Relaxed structures: MgCr6P4

One point defect at a time was put into MgCr6P4: P vacancy (9-fold site); Cr-on-P antisite (9-fold site); Cr-on-P antisite (6-fold site). The perfect cell has 33 atoms. Its lattice was held, and the atoms relaxed.

A neutral P vacancy (9-fold site) in MgCr6P4 (P-6m2), 33-atom cell, spin-polarized, relaxed in PBEsol:
{"group": "P-6m2", "cell": {"a": 7.073, "c": 9.156}, "sites": [["Cr", "3j", 0.531, 0.062, 0], ["Cr", "3k", 0.2027, 0.4053, 0.5], ["Cr", "6n", 0.2059, 0.4118, 0.136], ["Cr", "6n", 0.5349, 0.0699, 0.3339], ["Mg", "1a", 0, 0, 0], ["Mg", "2g", 0, 0, 0.3295], ["P", "2h", "1/3", "2/3", 0.3224], ["P", "3k", 0.3587, 0.1793, 0.5], ["P", "6n", 0.3626, 0.1813, 0.1657]]}

A neutral Cr-on-P antisite (9-fold site) in MgCr6P4 (P-6m2), 33-atom cell, spin-polarized, relaxed in PBEsol:
{"group": "P-6m2", "cell": {"a": 7.073, "c": 9.156}, "sites": [["Cr", "1c", "1/3", "2/3", 0], ["Cr", "3j", 0.5382, 0.0764, 0], ["Cr", "3k", 0.2003, 0.4006, 0.5], ["Cr", "6n", 0.1983, 0.3966, 0.1666], ["Cr", "6n", 0.5373, 0.0746, 0.3335], ["Mg", "1a", 0, 0, 0], ["Mg", "2g", 0, 0, 0.3335], ["P", "2h", "1/3", "2/3", 0.3319], ["P", "3k", 0.3582, 0.1791, 0.5], ["P", "6n", 0.362, 0.181, 0.166]]}

A neutral Cr-on-P antisite (6-fold site) in MgCr6P4 (P-6m2), 33-atom cell, spin-polarized, relaxed in PBEsol:
{"group": "Amm2", "cell": {"a": 9.156, "b": 7.073, "c": 12.251}, "sites": [["Cr", "2a", 0, 0, 0.4622], ["Cr", "2b", 0.5, 0, 0.1864], ["Cr", "2b", 0.5, 0, 0.7985], ["Cr", "4c", 0.1637, 0, 0.8008], ["Cr", "4c", 0.3268, 0, 0.4615], ["Cr", "4d", 0, 0.1918, 0.2679], ["Cr", "4e", 0.5, 0.2033, 0.5982], ["Cr", "8f", 0.1651, 0.2014, 0.5996], ["Cr", "8f", 0.3331, 0.2013, 0.2702], ["Mg", "2a", 0, 0, 0.0045], ["Mg", "4c", 0.3341, 0, 0.9975], ["P", "2a", 0, 0, 0.6655], ["P", "4c", 0.1726, 0, 0.1792], ["P", "4c", 0.3319, 0, 0.6648], ["P", "4e", 0.5, 0.2292, 0.4099], ["P", "8f", 0.1639, 0.2332, 0.4111]]}
